Tetragonal Zr2Ir3CuSi4 from first principles

The starting structure is a calculated one from the Alexandria database (agm004520613).

How was it computed?
r2SCAN: meta-GGA DFT (our DFT code), gave the structure
HSE06: hybrid DFT (our DFT code), relaxed for itself
PBEsol: plane-wave DFT (our DFT code), relaxed for itself
PET-OMat-S: machine-learned potential, relaxed for itself

Computing times, on virtual CPUs of a shared AMD EPYC server
Method | k-points | One run
r2SCAN (our DFT code) | 9×9×4 | 88 s on 1 CPU
PBEsol (our DFT code) | 9×9×4 | 69 s on 1 CPU
LAK (VASP) | 9×9×4 | not given
OFR2 (VASP) | 9×9×4 | not given
HSEsol (our DFT code) | 9×9×4 | 1.7 min on 8 CPUs
HSE06 (our DFT code) | 9×9×4 | 90 s on 8 CPUs
PET-OMat-S | n/a | under 1 s on 1 CPU
One run is the wall time to compute the 10-atom cell from scratch, at fixed geometry with those k-points, plus any analysis of its bands, orbitals and charges, which differs between methods.

HSE06 tends to make a metal's bands too wide and its moments too large, so a GGA is often nearer to measurement. The density of states is a broadened average over interpolated bands, and can be 20% or more from the value at the Fermi level itself.

Where are the atoms?
The crystal is tetragonal (P-4m2). Its primitive cell in POSCAR format:
Zr2Ir3CuSi4
1.0
3.9254 0 0
0 3.9254 0
0 0 10.0719
Si Cu Zr Ir
4 1 2 3
Direct
0.5 0.5 0.5
0 0 0.5
0 0.5 0.8637
0.5 0 0.1363
0.5 0.5 0
0 0.5 0.2371
0.5 0 0.7629
0 0 0
0 0.5 0.6334
0.5 0 0.3666

What does the calculation predict?
Property | Method and value
Formation energy (eV/atom) | r2SCAN gives −0.847, HSE06 gives −0.907, PBEsol gives −0.823, PET-OMat-S gives −0.785
Volume per atom (Å³) | r2SCAN gives 15.52, HSE06 gives 15.44, PBEsol gives 15.35, PET-OMat-S gives 15.78
Bulk modulus (GPa) | r2SCAN gives 201, HSE06 gives 206, PBEsol gives 202, PET-OMat-S gives 185
Density of states at E_F (states/eV per atom) | r2SCAN gives 0.39, HSE06 gives 0.33, PBEsol gives 0.43
Shear modulus (GPa) | r2SCAN gives 45, HSE06 gives 51, PBEsol gives 42, PET-OMat-S gives 44
Debye temperature from elasticity (K) | r2SCAN gives 287, HSE06 gives 303, PBEsol gives 277, PET-OMat-S gives 285

It has no band gap in r2SCAN, and the states at the Fermi level are mainly Zr d and Ir d. It has none in HSEsol or HSE06 either.

What is known of its stability?
At 0 K, PBEsol finds no imaginary vibration at the zone centre.